Relaxed structures: Cs3NaMo2O8

One point defect at a time was put into Cs3NaMo2O8: O vacancy (2-fold site); Cs vacancy (6-fold site). The perfect cell has 28 atoms. Its lattice was held, and the atoms relaxed.

A neutral O vacancy (2-fold site) in Cs3NaMo2O8 (P-3m1), 28-atom cell, relaxed in r2SCAN (VASP):
27
Lattice="6.3383 0 0 -3.1692 5.4891 0 0 0 16.4777" pbc="T T T"
Cs 0 0 0.003
O 3.169 1.83 0.21
Mo 3.169 1.83 1.971
O 1.721 0.994 2.585
O 4.617 0.994 2.585
O 3.169 3.502 2.585
Cs 0 3.659 2.653
Na 0 0 4.169
Cs 3.169 1.83 5.563
O 0 1.932 5.758
O -1.496 4.523 5.758
O 1.496 4.523 5.758
Mo 0 3.659 6.142
Cs 0 0 8.234
O 3.169 1.83 8.472
Mo 3.169 1.83 10.226
O 1.718 0.992 10.832
O 4.621 0.992 10.832
O 3.169 3.506 10.832
Cs 0 3.659 10.832
Na 0 0 12.356
Cs 3.169 1.83 13.785
O 0 1.988 13.843
O -1.447 4.495 13.843
O 1.447 4.495 13.843
Mo 0 3.659 14.461
O 0 3.659 16.218

A neutral O vacancy (2-fold site) in Cs3NaMo2O8 (P-3m1), 28-atom cell, relaxed in PBEsol (VASP):
27
Lattice="6.3003 0 0 -3.1501 5.4562 0 0 0 16.341" pbc="T T T"
Cs 0 0 0
O 3.15 1.819 0.162
Mo 3.15 1.819 1.921
O 1.703 0.983 2.537
O 4.597 0.983 2.537
O 3.15 3.49 2.537
Cs 0 3.637 2.65
Na 0 0 4.145
Cs 3.15 1.819 5.501
O 0 1.912 5.755
O -1.494 4.5 5.755
O 1.494 4.5 5.755
Mo 0 3.637 6.131
Cs 0 0 8.186
O 3.15 1.819 8.351
Mo 3.15 1.819 10.103
O 1.7 0.981 10.711
O 4.6 0.981 10.711
O 3.15 3.493 10.711
Cs 0 3.637 10.756
Na 0 0 12.255
Cs 3.15 1.819 13.642
O 0 1.967 13.753
O -1.446 4.473 13.753
O 1.446 4.473 13.753
Mo 0 3.637 14.371
O 0 3.637 16.127

A neutral Cs vacancy (6-fold site) in Cs3NaMo2O8 (P-3m1), 28-atom cell, spin-polarized, relaxed in r2SCAN (VASP):
{"group": "P-3m1", "cell": {"a": 6.338, "c": 16.478}, "sites": [["Cs", "1b", 0, 0, 0.5], ["Cs", "2d", "1/3", "2/3", 0.155], ["Cs", "2d", "1/3", "2/3", 0.6596], ["Mo", "2d", "1/3", "2/3", 0.3789], ["Mo", "2d", "1/3", "2/3", 0.8727], ["Na", "2c", 0, 0, 0.2493], ["O", "2d", "1/3", "2/3", 0.4857], ["O", "2d", "1/3", "2/3", 0.9803], ["O", "6i", 0.1808, 0.3615, 0.3423], ["O", "6i", 0.1825, 0.3651, 0.8341]]}

A neutral Cs vacancy (6-fold site) in Cs3NaMo2O8 (P-3m1), 28-atom cell, spin-polarized, relaxed in PBEsol (VASP):
{"group": "P-3m1", "cell": {"a": 6.3, "c": 16.341}, "sites": [["Cs", "1b", 0, 0, 0.5], ["Cs", "2d", "1/3", "2/3", 0.157], ["Cs", "2d", "1/3", "2/3", 0.6622], ["Mo", "2d", "1/3", "2/3", 0.3818], ["Mo", "2d", "1/3", "2/3", 0.8752], ["Na", "2c", 0, 0, 0.2492], ["O", "2d", "1/3", "2/3", 0.4894], ["O", "2d", "1/3", "2/3", 0.9835], ["O", "6i", 0.18, 0.36, 0.3448], ["O", "6i", 0.1818, 0.3636, 0.836]]}
